Relaxed structures: Hf2Zr2S5Se3

In Hf2Zr2S5Se3, one S atom in 15 (site 5 of 5) was replaced by P or As. All runs used one cell of 36 atoms, in which the atoms and the lattice relaxed.

P substituting for S (site 5 of 5) in Hf2Zr2S5Se3 (P3m1), 1 in 15, spin-polarized, relaxed in r2SCAN+D3(BJ):
{"group": "P31m", "cell": {"a": 6.402, "c": 23.683}, "sites": [["Hf", "3c", 0, 0.3306, 0.4994], ["Hf", "3c", 0, 0.3333, 0.9957], ["P", "1a", 0, 0, 0.4383], ["S", "1a", 0, 0, 0.6823], ["S", "1a", 0, 0, 0.9374], ["S", "2b", "1/3", "2/3", 0.4405], ["S", "2b", "1/3", "2/3", 0.6822], ["S", "2b", "1/3", "2/3", 0.9374], ["S", "3c", 0, 0.6669, 0.5594], ["S", "3c", 0, 0.668, 0.3195], ["Se", "1a", 0, 0, 0.1915], ["Se", "2b", "1/3", "2/3", 0.1916], ["Se", "3c", 0, 0.6666, 0.8102], ["Se", "3c", 0, 0.6666, 0.0633], ["Zr", "3c", 0, 0.3333, 0.7412], ["Zr", "3c", 0, 0.3334, 0.2604]]}

P substituting for S (site 5 of 5) in Hf2Zr2S5Se3 (P3m1), 1 in 15, spin-polarized, relaxed in rVV10:
{"group": "P31m", "cell": {"a": 6.465, "c": 23.694}, "sites": [["Hf", "3c", 0, 0.3297, 0.4997], ["Hf", "3c", 0, 0.3333, 0.9951], ["P", "1a", 0, 0, 0.4378], ["S", "1a", 0, 0, 0.6815], ["S", "1a", 0, 0, 0.9362], ["S", "2b", "1/3", "2/3", 0.4401], ["S", "2b", "1/3", "2/3", 0.6815], ["S", "2b", "1/3", "2/3", 0.9362], ["S", "3c", 0, 0.6665, 0.5607], ["S", "3c", 0, 0.6682, 0.3201], ["Se", "1a", 0, 0, 0.1901], ["Se", "2b", "1/3", "2/3", 0.1903], ["Se", "3c", 0, 0.6666, 0.8113], ["Se", "3c", 0, 0.6666, 0.0643], ["Zr", "3c", 0, 0.3332, 0.7409], ["Zr", "3c", 0, 0.3334, 0.2606]]}

As substituting for S (site 5 of 5) in Hf2Zr2S5Se3 (P3m1), 1 in 15, spin-polarized, relaxed in r2SCAN+D3(BJ):
{"group": "P31m", "cell": {"a": 6.421, "c": 23.795}, "sites": [["As", "1a", 0, 0, 0.4357], ["Hf", "3c", 0, 0.6594, 0.5003], ["Hf", "3c", 0, 0.6667, 0.9956], ["S", "1a", 0, 0, 0.6834], ["S", "1a", 0, 0, 0.9378], ["S", "2b", "1/3", "2/3", 0.4412], ["S", "2b", "1/3", "2/3", 0.6833], ["S", "2b", "1/3", "2/3", 0.9378], ["S", "3c", 0, 0.326, 0.5588], ["S", "3c", 0, 0.3322, 0.3186], ["Se", "1a", 0, 0, 0.1915], ["Se", "2b", "1/3", "2/3", 0.1915], ["Se", "3c", 0, 0.3333, 0.8103], ["Se", "3c", 0, 0.3333, 0.0628], ["Zr", "3c", 0, 0.6665, 0.2597], ["Zr", "3c", 0, 0.6667, 0.742]]}

As substituting for S (site 5 of 5) in Hf2Zr2S5Se3 (P3m1), 1 in 15, spin-polarized, relaxed in rVV10 (doubtful):
{"group": "P31m", "cell": {"a": 6.472, "c": 23.76}, "sites": [["As", "1a", 0, 0, 0.4334], ["Hf", "3c", 0, 0.6648, 0.5011], ["Hf", "3c", 0, 0.6667, 0.995], ["S", "1a", 0, 0, 0.6823], ["S", "1a", 0, 0, 0.9363], ["S", "2b", "1/3", "2/3", 0.441], ["S", "2b", "1/3", "2/3", 0.6822], ["S", "2b", "1/3", "2/3", 0.9363], ["S", "3c", 0, 0.3308, 0.5612], ["S", "3c", 0, 0.3314, 0.3192], ["Se", "1a", 0, 0, 0.1896], ["Se", "2b", "1/3", "2/3", 0.1898], ["Se", "3c", 0, 0.3334, 0.8116], ["Se", "3c", 0, 0.3334, 0.064], ["Zr", "3c", 0, 0.6665, 0.2597], ["Zr", "3c", 0, 0.6667, 0.7415]]}

As substituting for S (site 5 of 5) in Hf2Zr2S5Se3 (P3m1), 1 in 15, spin-polarized, relaxed in r2SCAN+D3(BJ)-ATM:
{"group": "P31m", "cell": {"a": 6.429, "c": 23.95}, "sites": [["As", "1a", 0, 0, 0.4361], ["Hf", "3c", 0, 0.3333, 0.9956], ["Hf", "3c", 0, 0.3407, 0.5002], ["S", "1a", 0, 0, 0.6838], ["S", "1a", 0, 0, 0.9382], ["S", "2b", "1/3", "2/3", 0.4416], ["S", "2b", "1/3", "2/3", 0.6837], ["S", "2b", "1/3", "2/3", 0.9382], ["S", "3c", 0, 0.6677, 0.3182], ["S", "3c", 0, 0.6741, 0.5582], ["Se", "1a", 0, 0, 0.192], ["Se", "2b", "1/3", "2/3", 0.192], ["Se", "3c", 0, 0.6667, 0.0623], ["Se", "3c", 0, 0.6667, 0.8099], ["Zr", "3c", 0, 0.3333, 0.742], ["Zr", "3c", 0, 0.3335, 0.2598]]}
